Relaxed structures: IrCo2

The amount of Ni in strained IrCo2 was varied, by putting it in place of one Ir atom in cells of 24 and 12 atoms. In each cell the atoms and the lattice normal to the strained plane relaxed.

IrCo2 (P-3m1), under -0.8% of biaxial strain in the (0001) plane, spin-polarized, relaxed in PBEsol (VASP):
{"group": "P-3m1", "cell": {"a": 2.589, "c": 12.198}, "sites": [["Co", "2d", "1/3", "2/3", 0.4204], ["Co", "2d", "1/3", "2/3", 0.7353], ["Ir", "2d", "1/3", "2/3", 0.094]]}

IrCo2 (P-3m1), under -0.8% of biaxial strain in the (0001) plane, spin-polarized, relaxed in WC (GPAW):
{"group": "P-3m1", "cell": {"a": 2.589, "c": 12.278}, "sites": [["Co", "2d", "1/3", "2/3", 0.4202], ["Co", "2d", "1/3", "2/3", 0.7358], ["Ir", "2d", "1/3", "2/3", 0.0937]]}

IrCo2 (P-3m1), under -0.8% of biaxial strain in the (0001) plane, spin-polarized, relaxed in r2SCAN (VASP):
{"group": "P-3m1", "cell": {"a": 2.589, "c": 12.431}, "sites": [["Co", "2d", "1/3", "2/3", 0.4195], ["Co", "2d", "1/3", "2/3", 0.7343], ["Ir", "2d", "1/3", "2/3", 0.094]]}

Ni substituting for Ir in IrCo2 (P-3m1), under -0.8% of biaxial strain in the (0001) plane, 12.5% Ni, spin-polarized, relaxed in PBEsol (VASP):
{"group": "P3m1", "cell": {"a": 5.177, "c": 12.144}, "sites": [["Co", "1a", 0, 0, 0.4201], ["Co", "1a", 0, 0, 0.736], ["Co", "1c", "2/3", "1/3", 0.263], ["Co", "1c", "2/3", "1/3", 0.5797], ["Co", "3d", 0.0004, 0.5002, 0.7359], ["Co", "3d", 0.0019, 0.5009, 0.4193], ["Co", "3d", 0.1644, 0.3287, 0.2632], ["Co", "3d", 0.1668, 0.3336, 0.5794], ["Ir", "1c", "2/3", "1/3", 0.9087], ["Ir", "3d", 0.1657, 0.3314, 0.9072], ["Ir", "3d", 0.5002, 0.0004, 0.0941], ["Ni", "1a", 0, 0, 0.0951]]}

Ni substituting for Ir in IrCo2 (P-3m1), under -0.8% of biaxial strain in the (0001) plane, 25% Ni, spin-polarized, relaxed in PBEsol (VASP):
12
Lattice="1.2943 -2.2418 0 1.2943 2.2418 0 0 0 24.0663" pbc="T T T"
Ni 1.294 0.747 1.129
Co 1.294 -0.747 3.057
Co 1.294 0.747 4.951
Co 1.294 -0.747 6.898
Co 1.294 0.747 8.794
Ir 1.294 -0.747 10.873
Ir 1.294 0.747 13.168
Co 1.294 -0.747 15.247
Co 1.294 0.747 17.145
Co 1.294 -0.747 19.085
Co 1.294 0.747 20.99
Ir 1.294 -0.747 23.063

Ni substituting for Ir in IrCo2 (P-3m1), under -0.8% of biaxial strain in the (0001) plane, 25% Ni, spin-polarized, relaxed in WC (GPAW):
12
Lattice="1.2943 -2.2418 0 1.2943 2.2418 0 0 0 24.231" pbc="T T T"
Ni 1.294 0.747 1.133
Co 1.294 -0.747 3.074
Co 1.294 0.747 4.985
Co 1.294 -0.747 6.949
Co 1.294 0.747 8.861
Ir 1.294 -0.747 10.952
Ir 1.294 0.747 13.253
Co 1.294 -0.747 15.344
Co 1.294 0.747 17.258
Co 1.294 -0.747 19.216
Co 1.294 0.747 21.137
Ir 1.294 -0.747 23.223

Ni substituting for Ir in IrCo2 (P-3m1), under -0.8% of biaxial strain in the (0001) plane, 25% Ni, spin-polarized, relaxed in r2SCAN (VASP):
12
Lattice="1.2943 -2.2418 0 1.2943 2.2418 0 0 0 24.4661" pbc="T T T"
Ni 1.294 0.747 1.151
Co 1.294 -0.747 3.114
Co 1.294 0.747 5.017
Co 1.294 -0.747 7.02
Co 1.294 0.747 8.93
Ir 1.294 -0.747 11.059
Ir 1.294 0.747 13.381
Co 1.294 -0.747 15.506
Co 1.294 0.747 17.424
Co 1.294 -0.747 19.404
Co 1.294 0.747 21.331
Ir 1.294 -0.747 23.459
